Computed properties of BaSc2B2O7 (Cmcm)

BaSc2B2O7 was modelled from BaGa2B2O7 (Cmcm) by replacing Ga by Sc.

Method
We optimised the atoms and lattice with plane-wave HSE06 in VASP, keeping the symmetry. We then ran r2SCAN-L (VASP) on the result. For comparison we relaxed it with r2SCAN (VASP) and the machine-learned potential SevenNet-l3i5.

Computing times, on virtual CPUs of a shared Intel Xeon server
Method | k-points | One run
HSE06 (VASP) | 2×2×2 | 13 min on 16 CPUs
r2SCAN (VASP) | 3×3×4 | 5.6 min on 4 CPUs
r2SCAN-L (VASP) | 3×3×4 | 6.8 min on 2 CPUs
r2SCAN+rVV10 (VASP) | 3×3×4 | 13 min on 2 CPUs
HSEsol (VASP) | 2×2×2 | 7.5 min on 16 CPUs
SevenNet-l3i5 | n/a | 2.1 s on 1 CPU
One run is the wall time to compute the 24-atom cell from scratch, at fixed geometry with those k-points, plus any analysis of its bands, orbitals and charges, which differs between methods. Semilocal runs correct the energies, forces and stresses of HSE06 (VASP) for a coarse k-mesh, and a single run's time leaves them out.

r2SCAN-L is an orbital-free form of r2SCAN, which takes the density's Laplacian in place of the kinetic energy density. r2SCAN-L typically makes a semiconductor's gap 0.8 eV too narrow. The HSE06 k-mesh is coarse, which can put its gap about 0.1 eV off.

Structure
data_BaSc2B2O7
_symmetry_space_group_name_H-M 'Cmcm'
_symmetry_Int_Tables_number 63
_cell_length_a 12.658
_cell_length_b 8.487
_cell_length_c 6.099
_cell_angle_alpha 90
_cell_angle_beta 90
_cell_angle_gamma 90
loop_
_atom_site_label
_atom_site_fract_x
_atom_site_fract_y
_atom_site_fract_z
B1 0.3993 0.0842 0.25
O1 0 0.6529 0.25
O2 0.1384 0 0
O3 0.1185 0.4264 0.25
O4 0.3125 0.1804 0.25
Sc1 0.2816 0.4152 0.25
Ba1 0 0.1752 0.25

Ba has 6 O at 2.61 to 2.76 Å; Sc has 4 O at 1.97 to 2.07 Å; B has 3 O at 1.36 to 1.40 Å.

Stability
At 0 K, SevenNet-l3i5 finds a vibration that is very soft or unstable.

Properties
Band gap (eV): HSE06 gives 6.47, r2SCAN gives 5.28, r2SCAN-L gives 4.91
Formation energy (eV/atom): HSE06 gives −3.149, r2SCAN gives −3.236, SevenNet-l3i5 gives −2.980
Volume per atom (Å³): HSE06 gives 13.65, r2SCAN gives 13.52, SevenNet-l3i5 gives 13.99
Harmonic-mean electron mass (m_e): r2SCAN gives 1.072, r2SCAN-L gives 1.236
Harmonic-mean hole mass (m_e): r2SCAN gives 2.39, r2SCAN-L gives 2.50

In HSE06 the gap is indirect.